Relaxed structures: Ni2Ge3O8

In Ni2Ge3O8, a fraction x of the Ni atoms was replaced by Cu. Every composition used one cell of 13 atoms with 2 of these sites, and the atoms and the lattice relaxed.

Ni2Ge3O8 (C2/m), spin-polarized, relaxed in SOGGA (VASP):
{"group": "C2/m", "cell": {"a": 9.406, "b": 5.702, "c": 4.902, "beta": 96.1}, "sites": [["Ge", "2a", 0, 0, 0], ["Ge", "4h", 0, 0.259, 0.5], ["Ni", "4i", 0.2107, 0.5, 0.0496], ["O", "4i", 0.1033, 0, 0.3478], ["O", "4i", 0.1085, 0.5, 0.3749], ["O", "8j", 0.1182, 0.2283, 0.8491]]}

Ni2Ge3O8 (C2/m), spin-polarized, relaxed in revPBE0 (our DFT code):
{"group": "C2/m", "cell": {"a": 9.717, "b": 5.715, "c": 4.907, "beta": 98.25}, "sites": [["Ge", "2a", 0, 0, 0], ["Ge", "4h", 0, 0.2591, 0.5], ["Ni", "4i", 0.2098, 0.5, 0.0662], ["O", "4i", 0.098, 0, 0.3544], ["O", "4i", 0.1046, 0.5, 0.3841], ["O", "8j", 0.1145, 0.2263, 0.8553]]}

CuNiGe3O8 (Cm), spin-polarized, relaxed in PBEsol (our DFT code):
{"group": "Cm", "cell": {"a": 9.631, "b": 5.668, "c": 4.952, "beta": 99.05}, "sites": [["Cu", "2a", 0.2823, 0, 0.9395], ["Ge", "2a", 0.4986, 0.5, 0.9995], ["Ge", "4b", 0.0004, 0.2597, 0.4972], ["Ni", "2a", 0.2102, 0.5, 0.0652], ["O", "2a", 0.0994, 0, 0.3575], ["O", "2a", 0.1096, 0.5, 0.3806], ["O", "2a", 0.398, 0, 0.6155], ["O", "2a", 0.4005, 0.5, 0.6428], ["O", "4b", 0.1178, 0.2271, 0.8614], ["O", "4b", 0.3824, 0.2714, 0.141]]}

CuNiGe3O8 (Cm), spin-polarized, relaxed in r2SCAN (our DFT code):
{"group": "Cm", "cell": {"a": 9.685, "b": 5.662, "c": 4.927, "beta": 99.51}, "sites": [["Cu", "2a", 0.2818, 0, 0.9389], ["Ge", "2a", 0.4986, 0.5, 0.9986], ["Ge", "4b", 0.0005, 0.2602, 0.4978], ["Ni", "2a", 0.2109, 0.5, 0.0708], ["O", "2a", 0.0976, 0, 0.3578], ["O", "2a", 0.1086, 0.5, 0.3851], ["O", "2a", 0.3983, 0, 0.6122], ["O", "2a", 0.4015, 0.5, 0.6407], ["O", "4b", 0.1166, 0.2254, 0.8611], ["O", "4b", 0.3842, 0.271, 0.139]]}

CuNiGe3O8 (Cm), spin-polarized, relaxed in SOGGA (VASP):
{"group": "Cm", "cell": {"a": 9.601, "b": 5.661, "c": 4.943, "beta": 98.87}, "sites": [["Cu", "2a", 0.2824, 0, 0.9396], ["Ge", "2a", 0.4987, 0.5, 0.9997], ["Ge", "4b", 0.0004, 0.2597, 0.4973], ["Ni", "2a", 0.2105, 0.5, 0.0639], ["O", "2a", 0.1, 0, 0.3574], ["O", "2a", 0.1097, 0.5, 0.3798], ["O", "2a", 0.3979, 0, 0.6163], ["O", "2a", 0.4, 0.5, 0.6435], ["O", "4b", 0.1177, 0.2275, 0.8607], ["O", "4b", 0.3823, 0.2715, 0.1419]]}

CuNiGe3O8 (Cm), spin-polarized, relaxed in r2SCAN+rVV10 (our DFT code):
{"group": "Cm", "cell": {"a": 9.624, "b": 5.652, "c": 4.915, "beta": 99.34}, "sites": [["Cu", "2a", 0.2822, 0, 0.9393], ["Ge", "2a", 0.4987, 0.5, 0.9987], ["Ge", "4b", 0.0005, 0.2601, 0.498], ["Ni", "2a", 0.211, 0.5, 0.0694], ["O", "2a", 0.0986, 0, 0.3577], ["O", "2a", 0.1093, 0.5, 0.385], ["O", "2a", 0.3974, 0, 0.6125], ["O", "2a", 0.4003, 0.5, 0.6412], ["O", "4b", 0.1168, 0.2257, 0.8603], ["O", "4b", 0.384, 0.2707, 0.1398]]}

CuNiGe3O8 (Cm), spin-polarized, relaxed in revPBE0 (our DFT code):
{"group": "Cm", "cell": {"a": 9.819, "b": 5.679, "c": 4.937, "beta": 100.14}, "sites": [["Cu", "2a", 0.2814, 0, 0.9362], ["Ge", "2a", 0.4985, 0.5, 0.9983], ["Ge", "4b", 0.0006, 0.2602, 0.498], ["Ni", "2a", 0.2104, 0.5, 0.0768], ["O", "2a", 0.0958, 0, 0.3589], ["O", "2a", 0.1071, 0.5, 0.3885], ["O", "2a", 0.3993, 0, 0.6085], ["O", "2a", 0.4037, 0.5, 0.6382], ["O", "4b", 0.1159, 0.2243, 0.8628], ["O", "4b", 0.3854, 0.2717, 0.1366]]}

Cu2Ge3O8 (C2/m), spin-polarized, not the ground state, relaxed in SOGGA (VASP):
{"group": "C2/m", "cell": {"a": 9.741, "b": 5.63, "c": 4.978, "beta": 100.9}, "sites": [["Cu", "4i", 0.2193, 0.5, 0.0674], ["Ge", "2a", 0, 0, 0], ["Ge", "4h", 0, 0.2615, 0.5], ["O", "4i", 0.0976, 0, 0.3625], ["O", "4i", 0.105, 0.5, 0.3881], ["O", "8j", 0.1178, 0.2276, 0.8667]]}

Cu2Ge3O8 (C2/m), spin-polarized, not the ground state, relaxed in revPBE0 (our DFT code):
{"group": "C2/m", "cell": {"a": 9.888, "b": 5.649, "c": 4.964, "beta": 101.34}, "sites": [["Cu", "4i", 0.2198, 0.5, 0.069], ["Ge", "2a", 0, 0, 0], ["Ge", "4h", 0, 0.2615, 0.5], ["O", "4i", 0.0945, 0, 0.3634], ["O", "4i", 0.1036, 0.5, 0.3941], ["O", "8j", 0.1161, 0.2261, 0.8684]]}
